Relaxed structures: TaNbN2

Biaxial strain was applied to TaNbN2 in the (010) plane. Positive strain is tensile. Indices refer to the conventional cell of the ordered crystal (C2). On the hexagonal axes of the simpler crystal in which Nb and Ta aren't told apart, (010) is of the type {11-20}. The atoms and the rest of the lattice relaxed, so that the only stress is the imposed one.

TaNbN2 (C2), relaxed in PBE (VASP):
{"group": "C2", "cell": {"a": 10.782, "b": 5.237, "c": 5.836, "beta": 122.76}, "sites": [["N", "2a", 0, 0.391, 0], ["N", "2b", 0, 0.392, 0.5], ["N", "4c", 0.1952, 0.8045, 0.1975], ["N", "4c", 0.1964, 0.8039, 0.6942], ["Nb", "2b", 0, 0.9995, 0.5], ["Nb", "4c", 0.1675, 0.501, 0.9171], ["Ta", "2a", 0, 0.0002, 0], ["Ta", "4c", 0.1657, 0.4992, 0.4162]]}

TaNbN2 (C2), -1% biaxial strain in the (010) plane, relaxed in PBE (VASP):
{"group": "C2", "cell": {"a": 10.674, "b": 5.274, "c": 5.778, "beta": 122.76}, "sites": [["N", "2a", 0, 0.3906, 0], ["N", "2b", 0, 0.3915, 0.5], ["N", "4c", 0.1953, 0.8037, 0.1973], ["N", "4c", 0.1965, 0.8032, 0.6944], ["Nb", "2b", 0, 0.0006, 0.5], ["Nb", "4c", 0.1677, 0.5014, 0.9174], ["Ta", "2a", 0, 0.0015, 0], ["Ta", "4c", 0.1661, 0.4996, 0.4165]]}

TaNbN2 (C2), -0.5% biaxial strain in the (010) plane, relaxed in PBE (VASP):
{"group": "C2", "cell": {"a": 10.728, "b": 5.255, "c": 5.807, "beta": 122.76}, "sites": [["N", "2a", 0, 0.3909, 0], ["N", "2b", 0, 0.3918, 0.5], ["N", "4c", 0.1953, 0.8041, 0.1974], ["N", "4c", 0.1965, 0.8036, 0.6943], ["Nb", "2b", 0, 0, 0.5], ["Nb", "4c", 0.1676, 0.5012, 0.9172], ["Ta", "2a", 0, 0.0008, 0], ["Ta", "4c", 0.1659, 0.4994, 0.4163]]}

TaNbN2 (C2), +0.5% biaxial strain in the (010) plane, relaxed in PBE (VASP):
{"group": "C2", "cell": {"a": 10.836, "b": 5.219, "c": 5.865, "beta": 122.76}, "sites": [["N", "2a", 0, 0.3912, 0], ["N", "2b", 0, 0.3923, 0.5], ["N", "4c", 0.1952, 0.8048, 0.1975], ["N", "4c", 0.1964, 0.8043, 0.694], ["Nb", "2b", 0, 0.999, 0.5], ["Nb", "4c", 0.1674, 0.5009, 0.917], ["Ta", "2a", 0, 0.9996, 0], ["Ta", "4c", 0.1656, 0.4989, 0.416]]}

TaNbN2 (C2), +1% biaxial strain in the (010) plane, relaxed in PBE (VASP):
{"group": "C2", "cell": {"a": 10.89, "b": 5.201, "c": 5.894, "beta": 122.76}, "sites": [["N", "2a", 0, 0.3914, 0], ["N", "2b", 0, 0.3926, 0.5], ["N", "4c", 0.1951, 0.8052, 0.1975], ["N", "4c", 0.1963, 0.8047, 0.6939], ["Nb", "2b", 0, 0.9984, 0.5], ["Nb", "4c", 0.1673, 0.5008, 0.9169], ["Ta", "2a", 0, 0.9989, 0], ["Ta", "4c", 0.1654, 0.4987, 0.4159]]}

TaNbN2 (C2), +1% biaxial strain in the (010) plane, other dimensions held, relaxed in PBE (VASP):
{"group": "C2", "cell": {"a": 10.89, "b": 5.237, "c": 5.894, "beta": 122.76}, "sites": [["N", "2a", 0, 0.3906, 0], ["N", "2b", 0, 0.3918, 0.5], ["N", "4c", 0.1948, 0.8052, 0.1973], ["N", "4c", 0.1961, 0.8046, 0.6936], ["Nb", "2b", 0, 0.9989, 0.5], ["Nb", "4c", 0.1674, 0.5009, 0.917], ["Ta", "2a", 0, 0.9995, 0], ["Ta", "4c", 0.1656, 0.4989, 0.416]]}
